NiAuCu2In2 (P-6m2)

This crystal was modelled from NiAgCu2In2 (P-6m2; itself made from Cu2In by substitution) by replacing Ag by Au.

Method
Structure relaxed by PBE in the program VASP. Relaxed separately: the machine-learned potential PET-OMat-S.

Computing times, on virtual CPUs of a shared server
Method | k-points | One run
PBE (VASP) | 10×10×7 | not given
MS2 (GPAW) | 10×10×7 | 4.7 min on 4 CPUs
PET-OMat-S | n/a | under 1 s on 1 CPU
One run is the wall time to compute the 6-atom cell from scratch, at fixed geometry with those k-points, plus any analysis of its bands, orbitals and charges, which differs between methods.

A machine-learned potential finds that this structure, once disturbed, distorts and gains at least 73 meV per atom. The density of states is a broadened average over interpolated bands, and can be 20% or more from the value at the Fermi level itself. The properties listed below are for a state with no moment on Ni.

Structure
The crystal is hexagonal (P-6m2). Its primitive cell in fractional coordinates:
a, b, c = 4.556, 4.556, 5.542 Å; α, β, γ = 90°, 90°, 120°
Ni 0.3333 0.6667 0.5
Cu 0 0 0.731
Cu 0 0 0.269
Au 0.6667 0.3333 0
In 0.6667 0.3333 0.5
In 0.3333 0.6667 0

Properties
Property | PBE | PET-OMat-S
Formation energy (eV/atom) | 0.034 | 0.040
Volume per atom (Å³) | 16.60 | 16.49
Density of states at E_F (states/eV per atom) | 0.33 | n/a

It has no band gap in PBE.

Stability
At 0 K, PET-OMat-S finds it unstable, with imaginary vibration at the zone centre (down to 55i cm⁻¹). In PBE it is unstable against its elements.